Relaxed structures: CsRbMgI4

The Rb and Cs atoms of CsRbMgI4 were arranged in different patterns on the sites that they share. All patterns used one cell of 14 atoms with 4 of these sites, and the atoms and the lattice relaxed.

CsRbMgI4 (I4mm), relaxed in vdW-DF2 (SIESTA):
{"group": "I4mm", "cell": {"a": 5.906, "c": 18.866}, "sites": [["Cs", "2a", 0, 0, 0.6418], ["I", "2a", 0, 0, 0.1625], ["I", "2a", 0, 0, 0.8407], ["I", "4b", 0, 0.5, 0.4972], ["Mg", "2a", 0, 0, 0.0012], ["Rb", "2a", 0, 0, 0.3593]]}

CsRbMgI4 (Cmcm), relaxed in PBEsol (VASP):
{"group": "Cmcm", "cell": {"a": 8.173, "b": 18.29, "c": 8.176}, "sites": [["Cs", "4c", 0, 0.391, 0.25], ["I", "4c", 0, 0.0903, 0.75], ["I", "4c", 0, 0.4061, 0.75], ["I", "8d", 0.25, 0.25, 0], ["Mg", "4c", 0, 0.2486, 0.75], ["Rb", "4c", 0, 0.1128, 0.25]]}

CsRbMgI4 (Cmcm), relaxed in r2SCAN (VASP):
{"group": "Cmcm", "cell": {"a": 8.265, "b": 18.622, "c": 8.267}, "sites": [["Cs", "4c", 0, 0.392, 0.25], ["I", "4c", 0, 0.0909, 0.75], ["I", "4c", 0, 0.4051, 0.75], ["I", "8d", 0.25, 0.25, 0], ["Mg", "4c", 0, 0.2487, 0.75], ["Rb", "4c", 0, 0.1126, 0.25]]}

CsRbMgI4 (Cmcm), relaxed in vdW-DF2 (SIESTA):
{"group": "Cmcm", "cell": {"a": 8.353, "b": 18.875, "c": 8.353}, "sites": [["Cs", "4c", 0, 0.393, 0.25], ["I", "4c", 0, 0.0868, 0.75], ["I", "4c", 0, 0.4084, 0.75], ["I", "8d", 0.25, 0.25, 0], ["Mg", "4c", 0, 0.2487, 0.75], ["Rb", "4c", 0, 0.1101, 0.25]]}

CsRbMgI4 (Cmmm), relaxed in PBEsol (VASP):
{"group": "Cmmm", "cell": {"a": 8.174, "b": 18.275, "c": 8.177}, "sites": [["Cs", "4j", 0, 0.1397, 0.5], ["I", "4i", 0, 0.1593, 0], ["I", "4j", 0, 0.3433, 0.5], ["I", "8o", 0.2473, 0.5, 0.2462], ["Mg", "2a", 0, 0, 0], ["Mg", "2c", 0, 0.5, 0.5], ["Rb", "4i", 0, 0.3616, 0]]}

CsRbMgI4 (Cmmm), relaxed in r2SCAN (VASP):
{"group": "Cmmm", "cell": {"a": 8.266, "b": 18.601, "c": 8.27}, "sites": [["Cs", "4j", 0, 0.1407, 0.5], ["I", "4i", 0, 0.159, 0], ["I", "4j", 0, 0.3444, 0.5], ["I", "8o", 0.2476, 0.5, 0.246], ["Mg", "2a", 0, 0, 0], ["Mg", "2c", 0, 0.5, 0.5], ["Rb", "4i", 0, 0.3614, 0]]}

CsRbMgI4 (Cmmm), relaxed in vdW-DF2 (SIESTA):
{"group": "Cmmm", "cell": {"a": 8.352, "b": 18.861, "c": 8.357}, "sites": [["Cs", "4j", 0, 0.142, 0.5], ["I", "4i", 0, 0.1635, 0], ["I", "4j", 0, 0.3416, 0.5], ["I", "8o", 0.2478, 0.5, 0.2456], ["Mg", "2a", 0, 0, 0], ["Mg", "2c", 0, 0.5, 0.5], ["Rb", "4i", 0, 0.3594, 0]]}
